Relaxed structures: ZrTi4N5

A uniaxial stress strained ZrTi4N5 along [010]. Positive strain is tensile. Indices refer to the conventional cell of the ordered crystal (C2/m). On the cubic axes of the simpler crystal in which Ti and Zr aren't told apart, [010] is of the type <110>. The atoms and the rest of the lattice relaxed, so that the only stress is the imposed one.

ZrTi4N5 (C2/m), -1% uniaxial strain along [010], relaxed in PBEsol:
{"group": "C2/m", "cell": {"a": 10.084, "b": 2.995, "c": 7.449, "beta": 119.57}, "sites": [["N", "2a", 0, 0, 0], ["N", "4i", 0.1064, 0.5, 0.3941], ["N", "4i", 0.2036, 0, 0.8083], ["Ti", "4i", 0.1017, 0.5, 0.9069], ["Ti", "4i", 0.195, 0, 0.2911], ["Zr", "2c", 0, 0, 0.5]]}

ZrTi4N5 (C2/m), -2% uniaxial strain along [010], relaxed in PBEsol:
{"group": "C2/m", "cell": {"a": 10.117, "b": 2.965, "c": 7.472, "beta": 119.7}, "sites": [["N", "2a", 0, 0, 0], ["N", "4i", 0.1066, 0.5, 0.3938], ["N", "4i", 0.2036, 0, 0.8082], ["Ti", "4i", 0.1018, 0.5, 0.9071], ["Ti", "4i", 0.195, 0, 0.2912], ["Zr", "2c", 0, 0, 0.5]]}

ZrTi4N5 (C2/m), -3% uniaxial strain along [010], relaxed in PBEsol:
{"group": "C2/m", "cell": {"a": 10.151, "b": 2.934, "c": 7.495, "beta": 119.84}, "sites": [["N", "2a", 0, 0, 0], ["N", "4i", 0.1067, 0.5, 0.3935], ["N", "4i", 0.2035, 0, 0.8081], ["Ti", "4i", 0.1019, 0.5, 0.9073], ["Ti", "4i", 0.195, 0, 0.2912], ["Zr", "2c", 0, 0, 0.5]]}

ZrTi4N5 (C2/m), -3% uniaxial strain along [010], other dimensions held, relaxed in PBEsol:
{"group": "C2/m", "cell": {"a": 10.052, "b": 2.934, "c": 7.428, "beta": 119.46}, "sites": [["N", "2a", 0, 0, 0], ["N", "4i", 0.1069, 0.5, 0.3935], ["N", "4i", 0.2035, 0, 0.8084], ["Ti", "4i", 0.1017, 0.5, 0.9066], ["Ti", "4i", 0.1957, 0, 0.2913], ["Zr", "2c", 0, 0, 0.5]]}
